Crystal record: PbCaZr2O6 (P4/mmm)

PbCaZr2O6 was derived from SrCaTi2O6 (P4/mmm; itself made from SrTiO3 by substitution) by replacing Ti by Hf, then replacing Sr by Pb, then replacing Hf by Zr.

How was it computed?
Structure relaxed by PBEsol in the program Quantum ESPRESSO. Also run on that structure: r2SCAN (VASP). Relaxed separately: the machine-learned potential SevenNet-l3i5.

Computing times, on virtual CPUs of a shared server
Method | k-points | One run
PBEsol (Quantum ESPRESSO) | 5×5×7 | 2.3 min on 4 CPUs
r2SCAN (VASP) | 5×5×7 | not given
SevenNet-l3i5 | n/a | under 1 s on 1 CPU
One run is the wall time to compute the 10-atom cell from scratch, at fixed geometry with those k-points, plus any analysis of its bands, orbitals and charges, which differs between methods.

A machine-learned potential finds that this structure, once disturbed, distorts and gains at least 99 meV per atom. Spin-orbit coupling is left out of the properties listed below, though the crystal holds Pb.

Where are the atoms?
data_PbCaZr2O6
_symmetry_space_group_name_H-M 'P4/mmm'
_symmetry_Int_Tables_number 123
_cell_length_a 5.823
_cell_length_b 5.823
_cell_length_c 4.116
_cell_angle_alpha 90
_cell_angle_beta 90
_cell_angle_gamma 90
loop_
_atom_site_label
_atom_site_fract_x
_atom_site_fract_y
_atom_site_fract_z
O1 0.2445 0.2445 0.5
O2 0 0.5 0
Ca1 0 0 0
Zr1 0 0.5 0.5
Pb1 0.5 0.5 0

Zr has 6 O at 2.06 Å.

What is known of its stability?
At 0 K, SevenNet-l3i5 finds it unstable, with imaginary vibration at the zone centre (down to 193i cm⁻¹).

What does the calculation predict?
Band gap (eV): PBEsol gives 3.15, r2SCAN gives 3.67
Formation energy (eV/atom): PBEsol gives −2.838, SevenNet-l3i5 gives −2.718
Volume per atom (Å³): PBEsol gives 13.96, SevenNet-l3i5 gives 14.68
Harmonic-mean electron mass (m_e): r2SCAN gives 0.648

In PBEsol the gap is indirect; the valence edge is mainly O p.